Relaxed structures: DyCo2Si2

One point defect at a time was put into DyCo2Si2: Si vacancy; Si-on-Co antisite; Dy vacancy. The perfect cell has 25 atoms. Its lattice was held, and the atoms relaxed.

DyCo2Si2 (I4/mmm), spin-polarized, relaxed in PBEsol:
{"group": "I4/mmm", "cell": {"a": 3.828, "c": 9.639}, "sites": [["Co", "4d", 0, 0.5, 0.25], ["Dy", "2a", 0, 0, 0], ["Si", "4e", 0, 0, 0.3721]]}

DyCo2Si2 (I4/mmm), spin-polarized, relaxed in r2SCAN:
{"group": "I4/mmm", "cell": {"a": 3.852, "c": 9.695}, "sites": [["Co", "4d", 0, 0.5, 0.25], ["Dy", "2a", 0, 0, 0], ["Si", "4e", 0, 0, 0.3705]]}

A neutral Si-on-Co antisite in DyCo2Si2 (I4/mmm), 25-atom cell, spin-polarized, relaxed in PBEsol:
{"group": "I-4", "cell": {"a": 8.559, "c": 9.639}, "sites": [["Co", "2c", 0, 0.5, 0.25], ["Co", "8g", 0.0966, 0.2045, 0.7492], ["Co", "8g", 0.1015, 0.2005, 0.2519], ["Dy", "2a", 0, 0, 0], ["Dy", "8g", 0.0974, 0.6996, 0.4982], ["Si", "2d", 0, 0.5, 0.75], ["Si", "4e", 0, 0, 0.371], ["Si", "8g", 0.0996, 0.7031, 0.1307], ["Si", "8g", 0.1052, 0.7093, 0.8805]]}
